Relaxed structures: Pt2SnTe6

A uniaxial stress strained Pt2SnTe6 along [1-100]. Positive strain is tensile. Indices refer to the conventional cell of the ordered crystal (P-3m1). The atoms and the rest of the lattice relaxed, so that the only stress is the imposed one.

Pt2SnTe6 (P-3m1), -1% uniaxial strain along [1-100], relaxed in PBE+D3(BJ) (VASP):
{"group": "C2/m", "cell": {"a": 7.01, "b": 4.105, "c": 16.23, "beta": 90.57}, "sites": [["Pt", "4i", 0.0007, 0, 0.6553], ["Sn", "2a", 0, 0, 0], ["Te", "4i", 0.1667, 0.5, 0.4264], ["Te", "4i", 0.167, 0.5, 0.1139], ["Te", "4i", 0.1681, 0.5, 0.7394]]}

Pt2SnTe6 (P-3m1), -2% uniaxial strain along [1-100], relaxed in PBE+D3(BJ) (VASP):
{"group": "C2/m", "cell": {"a": 6.94, "b": 4.124, "c": 16.281, "beta": 91.36}, "sites": [["Pt", "4i", 0.0024, 0, 0.6553], ["Sn", "2a", 0, 0, 0], ["Te", "4i", 0.1666, 0.5, 0.4265], ["Te", "4i", 0.1674, 0.5, 0.1138], ["Te", "4i", 0.1716, 0.5, 0.7395]]}

Pt2SnTe6 (P-3m1), -3% uniaxial strain along [1-100], relaxed in PBE+D3(BJ) (VASP):
{"group": "C2/m", "cell": {"a": 6.87, "b": 4.143, "c": 16.333, "beta": 92.08}, "sites": [["Pt", "4i", 0.0039, 0, 0.6554], ["Sn", "2a", 0, 0, 0], ["Te", "4i", 0.1663, 0.5, 0.4267], ["Te", "4i", 0.1677, 0.5, 0.1137], ["Te", "4i", 0.1742, 0.5, 0.7397]]}

Pt2SnTe6 (P-3m1), -3% uniaxial strain along [1-100], other dimensions held, relaxed in PBE+D3(BJ) (VASP):
{"group": "C2/m", "cell": {"a": 6.869, "b": 4.088, "c": 16.178, "beta": 90.0}, "sites": [["Pt", "4i", 0.0012, 0, 0.6552], ["Sn", "2a", 0, 0, 0], ["Te", "4i", 0.1622, 0.5, 0.2595], ["Te", "4i", 0.165, 0.5, 0.5722], ["Te", "4i", 0.1664, 0.5, 0.8852]]}
